Orthorhombic Ho3Cr3Ga from first principles

The starting structure is that of Tb3Co3Ga (Cmcm), with Tb replaced by Ho, and Co replaced by Cr.

VASP relaxed the atoms and the lattice in PBE, with PBE PAW potentials (Cr_pv, Ga_d, Ho_3), a 520 eV cutoff, Gaussian smearing of 0.1 eV and 5×3×2 k-points along the computed cell's own vectors. The spins are collinear and spin–orbit coupling is left out, so no moment has an orbital part. An atom's moment is the part within a sphere round it, so the atoms' moments needn't add up to the cell's. In a test, such moments on V to Ni lay typically 0.2 to 0.4 μB from measured ordered moments. In a test, a search of spin orders like the one below ended with antiparallel spins for three in four known antiferromagnets, and with parallel ones for seven in eight ferromagnets.

Computing times, on virtual CPUs of a shared Intel Xeon server
Method | k-points | Work | Runs | Total CPU time
PBE (VASP) | 5×3×2 | 1 cell of 28 atoms, relaxed | 11 | 34 h
A total includes any relaxation, mostly from another method's geometry, and further runs for band edges, spin states, other properties or references, whose cells and meshes can differ.

The 4f electrons of Ho are frozen in the core, as in Ho³⁺, so no computed moment includes theirs. By Hund's rules the free ion has 10 μB, from spin and orbit together, and a crystal's field can lower that. The PBE formation energy is against the pure elements, each relaxed by the same method, and has no fitted corrections. In a test on known compounds, such values lay typically 0.05 eV per atom from measured enthalpies, and over 0.18 in one case of ten.

Property | Method and value
Net spin moment of the 28-atom cell, without the 4f electrons of Ho | PBE gives 0.00 μB
Formation energy | PBE gives 0.130 eV/atom
Volume | PBE gives 21.42 Å³ per atom

In PBE the state given has antiparallel spins that cancel, and no gap or one of under 0.1 eV. Its spins started with sizes of 3 μB on Cr. The cell was doubled to hold this order. The crystal was first relaxed from a start with parallel spins, and two other patterns of signs were then tried at that geometry. The lower lay 49 meV per atom of Cr below the first state, so it was relaxed in its turn and is the one given. The first had antiparallel spins that don't cancel, with a net moment of 10.19 μB for this cell. An order that wasn't tried may lie lower. The relaxation kept the symmetry of the atoms and their starting spins. Any distortions of under 0.02 Å were then averaged out.

As the formation energy is positive, the crystal is unstable against its elements in this method.

The crystal is orthorhombic (Cmcm). Its 28-atom cell in fractional coordinates:
a, b, c = 5.719, 8.657, 12.461 Å; α, β, γ = 90°, 90°, 103.53°
Cr 0.5912 0.4696 0.9113
Cr 0.9088 0.0304 0.0887
Cr 0.5912 0.4696 0.5887
Cr 0.9088 0.0304 0.4113
Cr 0.7329 0.4224 0.75
Cr 0.7671 0.0776 0.25
Cr 0.0912 0.9696 0.9113
Cr 0.4088 0.5304 0.0887
Cr 0.0912 0.9696 0.5887
Cr 0.4088 0.5304 0.4113
Cr 0.2329 0.9224 0.75
Cr 0.2671 0.5776 0.25
Ga 0.25 0.25 0
Ga 0.25 0.25 0.5
Ga 0.75 0.75 0
Ga 0.75 0.75 0.5
Ho 0.6422 0.1193 0.8916
Ho 0.8578 0.3807 0.1084
Ho 0.6422 0.1193 0.6084
Ho 0.8578 0.3807 0.3916
Ho 0.1984 0.2672 0.75
Ho 0.3016 0.2328 0.25
Ho 0.1422 0.6193 0.8916
Ho 0.3578 0.8807 0.1084
Ho 0.1422 0.6193 0.6084
Ho 0.3578 0.8807 0.3916
Ho 0.6984 0.7672 0.75
Ho 0.8016 0.7328 0.25

Spin moments in μB, without the 4f electrons of Ho, in the same order of atoms:
PBE: 2.52 2.52 2.52 2.52 −2.26 −2.26 −2.52 −2.52 −2.52 −2.52 2.26 2.26 0.00 0.00 0.00 0.00 −0.03 −0.03 −0.03 −0.03 0.04 0.04 0.03 0.03 0.03 0.03 −0.04 −0.04